Relaxed structures: Ag3AsS4

Biaxial strain was applied to Ag3AsS4 in the (100) plane. Positive strain is tensile. The atoms and the rest of the lattice relaxed, so that the only stress is the imposed one.

Ag3AsS4 (Pmn21), relaxed in HSE06 (VASP):
{"group": "Pmn2_1", "cell": {"a": 7.91, "b": 6.99, "c": 6.656}, "sites": [["Ag", "2a", 0, 0.8551, 0.018], ["Ag", "4b", 0.2399, 0.6845, 0.5421], ["As", "2a", 0, 0.1826, 0.5261], ["S", "2a", 0, 0.1861, 0.8528], ["S", "2a", 0, 0.8927, 0.4058], ["S", "4b", 0.2264, 0.3327, 0.4212]]}

Ag3AsS4 (Pmn21), -1% biaxial strain in the (100) plane, relaxed in HSE06 (VASP):
{"group": "Pmn2_1", "cell": {"a": 8.002, "b": 6.92, "c": 6.589}, "sites": [["Ag", "2a", 0, 0.852, 0.0162], ["Ag", "4b", 0.2406, 0.6866, 0.5407], ["As", "2a", 0, 0.1823, 0.5261], ["S", "2a", 0, 0.1875, 0.8557], ["S", "2a", 0, 0.8893, 0.4065], ["S", "4b", 0.2248, 0.332, 0.4216]]}

Ag3AsS4 (Pmn21), -1% biaxial strain in the (100) plane, relaxed in PBEsol (VASP):
{"group": "Pmn2_1", "cell": {"a": 7.836, "b": 6.8, "c": 6.475}, "sites": [["Ag", "2a", 0, 0.8488, 0.0103], ["Ag", "4b", 0.2384, 0.6878, 0.5437], ["As", "2a", 0, 0.1807, 0.5266], ["S", "2a", 0, 0.1878, 0.8668], ["S", "2a", 0, 0.8803, 0.3975], ["S", "4b", 0.2327, 0.3381, 0.4203]]}

Ag3AsS4 (Pmn21), -1% biaxial strain in the (100) plane, relaxed in r2SCAN (VASP):
{"group": "Pmn2_1", "cell": {"a": 7.9, "b": 6.904, "c": 6.548}, "sites": [["Ag", "2a", 0, 0.8439, 0.9992], ["Ag", "4b", 0.2321, 0.6971, 0.5485], ["As", "2a", 0, 0.1868, 0.5282], ["S", "2a", 0, 0.1881, 0.8616], ["S", "2a", 0, 0.8963, 0.394], ["S", "4b", 0.2274, 0.3431, 0.4245]]}

Ag3AsS4 (Pmn21), +1% biaxial strain in the (100) plane, relaxed in HSE06 (VASP):
{"group": "Pmn2_1", "cell": {"a": 7.821, "b": 7.06, "c": 6.722}, "sites": [["Ag", "2a", 0, 0.8587, 0.0197], ["Ag", "4b", 0.2391, 0.6822, 0.5433], ["As", "2a", 0, 0.1828, 0.526], ["S", "2a", 0, 0.1852, 0.8499], ["S", "2a", 0, 0.8959, 0.4054], ["S", "4b", 0.2279, 0.3331, 0.4208]]}

Ag3AsS4 (Pmn21), +1% biaxial strain in the (100) plane, relaxed in PBEsol (VASP):
{"group": "Pmn2_1", "cell": {"a": 7.65, "b": 6.937, "c": 6.606}, "sites": [["Ag", "2a", 0, 0.8568, 0.0176], ["Ag", "4b", 0.2371, 0.6812, 0.545], ["As", "2a", 0, 0.1808, 0.5265], ["S", "2a", 0, 0.1848, 0.8613], ["S", "2a", 0, 0.8857, 0.398], ["S", "4b", 0.2356, 0.3385, 0.4179]]}

Ag3AsS4 (Pmn21), +1% biaxial strain in the (100) plane, relaxed in r2SCAN (VASP):
{"group": "Pmn2_1", "cell": {"a": 7.722, "b": 7.044, "c": 6.68}, "sites": [["Ag", "2a", 0, 0.8579, 0.0117], ["Ag", "4b", 0.2322, 0.6868, 0.5477], ["As", "2a", 0, 0.1856, 0.5268], ["S", "2a", 0, 0.1872, 0.8544], ["S", "2a", 0, 0.8988, 0.3976], ["S", "4b", 0.2314, 0.34, 0.4216]]}

Ag3AsS4 (Pmn21), +2% biaxial strain in the (100) plane, relaxed in HSE06 (VASP):
{"group": "Pmn2_1", "cell": {"a": 7.739, "b": 7.13, "c": 6.789}, "sites": [["Ag", "2a", 0, 0.863, 0.0216], ["Ag", "4b", 0.2385, 0.6802, 0.5444], ["As", "2a", 0, 0.1832, 0.5256], ["S", "2a", 0, 0.1849, 0.8468], ["S", "2a", 0, 0.8991, 0.4052], ["S", "4b", 0.2295, 0.3332, 0.4205]]}

Ag3AsS4 (Pmn21), +2% biaxial strain in the (100) plane, relaxed in PBEsol (VASP):
{"group": "Pmn2_1", "cell": {"a": 7.557, "b": 7.006, "c": 6.672}, "sites": [["Ag", "2a", 0, 0.8617, 0.0212], ["Ag", "4b", 0.2364, 0.6781, 0.5455], ["As", "2a", 0, 0.1809, 0.5263], ["S", "2a", 0, 0.184, 0.8584], ["S", "2a", 0, 0.8884, 0.3982], ["S", "4b", 0.2373, 0.3385, 0.4169]]}

Ag3AsS4 (Pmn21), +2% biaxial strain in the (100) plane, relaxed in r2SCAN (VASP):
{"group": "Pmn2_1", "cell": {"a": 7.634, "b": 7.114, "c": 6.747}, "sites": [["Ag", "2a", 0, 0.8645, 0.017], ["Ag", "4b", 0.2322, 0.6828, 0.5477], ["As", "2a", 0, 0.1855, 0.5261], ["S", "2a", 0, 0.187, 0.8509], ["S", "2a", 0, 0.9006, 0.3988], ["S", "4b", 0.2335, 0.339, 0.4205]]}

Ag3AsS4 (Pmn21), +2% biaxial strain in the (100) plane, other dimensions held, relaxed in HSE06 (VASP):
{"group": "Pmn2_1", "cell": {"a": 7.908, "b": 7.13, "c": 6.789}, "sites": [["Ag", "2a", 0, 0.8603, 0.0222], ["Ag", "4b", 0.2413, 0.6806, 0.5418], ["As", "2a", 0, 0.1817, 0.5258], ["S", "2a", 0, 0.1846, 0.8479], ["S", "2a", 0, 0.8958, 0.4084], ["S", "4b", 0.2263, 0.3302, 0.4206]]}

Ag3AsS4 (Pmn21), +2% biaxial strain in the (100) plane, other dimensions held, relaxed in PBEsol (VASP):
{"group": "Pmn2_1", "cell": {"a": 7.743, "b": 7.006, "c": 6.672}, "sites": [["Ag", "2a", 0, 0.8559, 0.023], ["Ag", "4b", 0.2413, 0.6778, 0.5419], ["As", "2a", 0, 0.1789, 0.5264], ["S", "2a", 0, 0.1816, 0.8598], ["S", "2a", 0, 0.8836, 0.4029], ["S", "4b", 0.2342, 0.3348, 0.4166]]}

Ag3AsS4 (Pmn21), +2% biaxial strain in the (100) plane, other dimensions held, relaxed in r2SCAN (VASP):
{"group": "Pmn2_1", "cell": {"a": 7.814, "b": 7.114, "c": 6.747}, "sites": [["Ag", "2a", 0, 0.8584, 0.0187], ["Ag", "4b", 0.2373, 0.682, 0.544], ["As", "2a", 0, 0.1829, 0.5264], ["S", "2a", 0, 0.1845, 0.8522], ["S", "2a", 0, 0.8956, 0.4034], ["S", "4b", 0.2299, 0.3351, 0.4202]]}
